Crystal record: Pd3Cu3Sn2 (P-6m2)

Pd3Cu3Sn2 was derived from Ni3Cu3Sn2 (P-6m2; itself made from Ni3Sn by substitution) by replacing Ni by Pd.

Structure relaxed by PBEsol in a DFT program. Relaxed separately: the machine-learned potential MACE-MPA-0 and r2SCAN.

Computing times, on virtual CPUs of a shared Intel Xeon (Granite Rapids) server
Method | k-points | One run
PBEsol | 8×8×9 | 2.1 min on 1 CPU
r2SCAN | 8×8×9 | 59 s on 1 CPU
MACE-MPA-0 | n/a | under 1 s on 1 CPU
One run is the wall time to compute the 8-atom cell from scratch, at fixed geometry with those k-points, plus any analysis of its bands, orbitals and charges, which differs between methods.

The density of states is a broadened average over interpolated bands, and can be 20% or more from the value at the Fermi level itself. The resistivity is only the part that phonons cause in a perfect, ordered crystal, by the Boltzmann equation with harmonic phonons and no thermal expansion. In tests, half of 39 compounds measured 1.2 to 2 times PBEsol's, in part from their defects. A third measured more, carbides often several times as much, and a few somewhat less. The mean over directions is the inverse of the mean conductivity, and is near a polycrystal's value.

Formation energy (eV/atom): PBEsol gives −0.291, MACE-MPA-0 gives −0.277, r2SCAN gives −0.246
Volume per atom (Å³): PBEsol gives 14.89, MACE-MPA-0 gives 15.65, r2SCAN gives 15.16
Resistivity from phonons at 300 K (mean over directions), in μΩ cm: PBEsol gives 14.4
Bulk modulus (GPa): PBEsol gives 152, MACE-MPA-0 gives 114, r2SCAN gives 142
Density of states at E_F (states/eV per atom): PBEsol gives 0.41, r2SCAN gives 0.38
Shear modulus (GPa): PBEsol gives 47, MACE-MPA-0 gives 39, r2SCAN gives 45

It has no band gap in PBEsol.

At 0 K, PBEsol finds no imaginary vibration in a supercell of 96 atoms.

The crystal is hexagonal (P-6m2). Its primitive cell in POSCAR format:
Pd3Cu3Sn2
1.0
5.6178 0 0
-2.8089 4.8652 0
0 0 4.3577
Pd Cu Sn
3 3 2
Direct
0.5022 0.0044 0
0.9956 0.4978 0
0.5022 0.4978 0
0.8233 0.1767 0.5
0.3534 0.1767 0.5
0.8233 0.6466 0.5
0 0 0
0.3333 0.6667 0.5